BeHg2Se2Te (P3m1)

This crystal was modelled from BeZn2Se2Te (P3m1; itself made from ZnSe by substitution) by replacing Zn by Hg.

Method
Structure relaxed by PBEsol in the program VASP. Relaxed separately: the hybrid HSE06 (VASP), the machine-learned potential MACE-MPA-0 and r2SCAN (VASP).

Computing times, on virtual CPUs of a shared Intel Xeon server
Method | k-points | One run
PBEsol (VASP) | 8×8×3 | 54 s on 1 CPU
r2SCAN (VASP) | 8×8×3 | 4 min on 1 CPU
HSE06 (VASP) | 4×4×2 | 1.7 min on 12 CPUs
SCAN0 (VASP) | 4×4×2 | 1.8 min on 16 CPUs
MACE-MPA-0 | n/a | under 1 s on 1 CPU
One run is the wall time to compute the 6-atom cell from scratch, at fixed geometry with those k-points, plus any analysis of its bands, orbitals and charges, which differs between methods. Semilocal runs correct the energies, forces and stresses of HSE06 (VASP) and SCAN0 (VASP) for a coarse k-mesh, and a single run's time leaves them out.

Spin-orbit coupling is left out of the properties listed below, though the crystal holds Hg and Te. The HSE06 k-mesh is coarse, which can put its gap about 0.1 eV off.

Properties
Property | Method and value
Band gap (eV) | PBEsol gives 0.00, HSE06 gives 0.60
Formation energy (eV/atom) | PBEsol gives −0.256, HSE06 gives −0.377, MACE-MPA-0 gives −0.269, r2SCAN gives −0.327
Volume per atom (Å³) | PBEsol gives 26.50, HSE06 gives 26.91, MACE-MPA-0 gives 27.81, r2SCAN gives 27.12
Bulk modulus (GPa) | PBEsol gives 53, MACE-MPA-0 gives 47, r2SCAN gives 52
Harmonic-mean electron mass (m_e) | HSE06 gives 0.059
Harmonic-mean hole mass (m_e) | HSE06 gives 0.14
Shear modulus (GPa) | PBEsol gives 19, MACE-MPA-0 gives 17, r2SCAN gives 19

It has no band gap in PBEsol. SCAN0 typically makes a semiconductor's gap 0.7 eV too wide. The hybrid SCAN0 in the program VASP disagrees on the band gap, giving 1.36 eV. TM in the program VASP has no result, as its relaxation didn't settle in 14 steps.

Stability
At 0 K, PBEsol finds no imaginary vibration at the zone centre.

Structure
The crystal is trigonal (P3m1). Its primitive cell in extended XYZ format, in Å:
6
Lattice="4.2038 0 0 -2.1019 3.6406 0 0 0 10.3878" pbc="T T T"
Be 0 2.427 3.583
Hg 0 0 0.104
Hg 2.102 1.214 6.814
Se 2.102 1.214 9.421
Se 0 2.427 5.773
Te 0 0 2.872

Be has 1 Se at 2.19 and 3 Te at 2.53 Å.